Relaxed structures: FeB

A uniaxial stress strained FeB along [100]. Positive strain is tensile. The atoms and the rest of the lattice relaxed, so that the only stress is the imposed one.

FeB (Pnma), -1.5% uniaxial strain along [100], spin-polarized, relaxed in PBEsol (VASP):
{"group": "Pnma", "cell": {"a": 5.236, "b": 2.967, "c": 3.965}, "sites": [["B", "4c", 0.0354, 0.25, 0.8792], ["Fe", "4c", 0.177, 0.25, 0.3773]]}

FeB (Pnma), -3% uniaxial strain along [100], spin-polarized, relaxed in PBEsol (VASP):
{"group": "Pnma", "cell": {"a": 5.157, "b": 3.004, "c": 3.964}, "sites": [["B", "4c", 0.036, 0.25, 0.8788], ["Fe", "4c", 0.1763, 0.25, 0.3757]]}

FeB (Pnma), -4.5% uniaxial strain along [100], spin-polarized, relaxed in PBEsol (VASP):
{"group": "Pnma", "cell": {"a": 5.077, "b": 3.055, "c": 3.949}, "sites": [["B", "4c", 0.0369, 0.25, 0.8769], ["Fe", "4c", 0.1757, 0.25, 0.3735]]}

FeB (Pnma), -4.5% uniaxial strain along [100], other dimensions held, spin-polarized, relaxed in PBEsol (VASP):
{"group": "Pnma", "cell": {"a": 5.077, "b": 2.94, "c": 3.958}, "sites": [["B", "4c", 0.0362, 0.25, 0.8785], ["Fe", "4c", 0.1754, 0.25, 0.375]]}
